Relaxed structures: CoFe

A uniaxial stress strained CoFe along [001]. Positive strain is tensile. Indices refer to the conventional cell of the ordered crystal (Cmmm). On the cubic axes of the simpler crystal in which Fe and Co aren't told apart, [001] is of the type <110>. The atoms and the rest of the lattice relaxed, so that the only stress is the imposed one.

CoFe (Cmmm), spin-polarized, relaxed in SCAN (VASP):
{"group": "Cmmm", "cell": {"a": 2.817, "b": 3.991, "c": 3.984}, "sites": [["Co", "2c", 0, 0.5, 0.5], ["Fe", "2a", 0, 0, 0]]}

CoFe (Cmmm), -1% uniaxial strain along [001], spin-polarized, relaxed in PBEsol (VASP):
{"group": "Cmmm", "cell": {"a": 2.8, "b": 3.972, "c": 3.899}, "sites": [["Co", "2c", 0, 0.5, 0.5], ["Fe", "2a", 0, 0, 0]]}

CoFe (Cmmm), -1% uniaxial strain along [001], spin-polarized, relaxed in SCAN (VASP):
{"group": "Cmmm", "cell": {"a": 2.83, "b": 3.991, "c": 3.944}, "sites": [["Co", "2c", 0, 0.5, 0.5], ["Fe", "2a", 0, 0, 0]]}

CoFe (Cmmm), -0.5% uniaxial strain along [001], spin-polarized, relaxed in PBEsol (VASP):
{"group": "Cmmm", "cell": {"a": 2.79, "b": 3.973, "c": 3.919}, "sites": [["Co", "2c", 0, 0.5, 0.5], ["Fe", "2a", 0, 0, 0]]}

CoFe (Cmmm), -0.5% uniaxial strain along [001], spin-polarized, relaxed in SCAN (VASP):
{"group": "Cmmm", "cell": {"a": 2.823, "b": 3.991, "c": 3.964}, "sites": [["Co", "2c", 0, 0.5, 0.5], ["Fe", "2a", 0, 0, 0]]}

CoFe (Cmmm), +0.5% uniaxial strain along [001], spin-polarized, relaxed in PBEsol (VASP):
{"group": "Cmmm", "cell": {"a": 2.768, "b": 3.977, "c": 3.958}, "sites": [["Co", "2c", 0, 0.5, 0.5], ["Fe", "2a", 0, 0, 0]]}

CoFe (Cmmm), +0.5% uniaxial strain along [001], spin-polarized, relaxed in SCAN (VASP):
{"group": "Cmmm", "cell": {"a": 2.811, "b": 3.991, "c": 4.004}, "sites": [["Co", "2c", 0, 0.5, 0.5], ["Fe", "2a", 0, 0, 0]]}

CoFe (Cmmm), +1% uniaxial strain along [001], spin-polarized, relaxed in PBEsol (VASP):
{"group": "Cmmm", "cell": {"a": 2.758, "b": 3.979, "c": 3.978}, "sites": [["Co", "2c", 0, 0.5, 0.5], ["Fe", "2a", 0, 0, 0]]}

CoFe (Cmmm), +1% uniaxial strain along [001], spin-polarized, relaxed in SCAN (VASP):
{"group": "Cmmm", "cell": {"a": 2.805, "b": 3.991, "c": 4.023}, "sites": [["Co", "2c", 0, 0.5, 0.5], ["Fe", "2a", 0, 0, 0]]}

CoFe (Cmmm), +1% uniaxial strain along [001], other dimensions held, spin-polarized, relaxed in PBEsol (VASP):
{"group": "Cmmm", "cell": {"a": 2.779, "b": 3.975, "c": 3.978}, "sites": [["Co", "2c", 0, 0.5, 0.5], ["Fe", "2a", 0, 0, 0]]}

CoFe (Cmmm), +1% uniaxial strain along [001], other dimensions held, spin-polarized, relaxed in SCAN (VASP):
{"group": "Cmmm", "cell": {"a": 2.817, "b": 3.991, "c": 4.023}, "sites": [["Co", "2c", 0, 0.5, 0.5], ["Fe", "2a", 0, 0, 0]]}
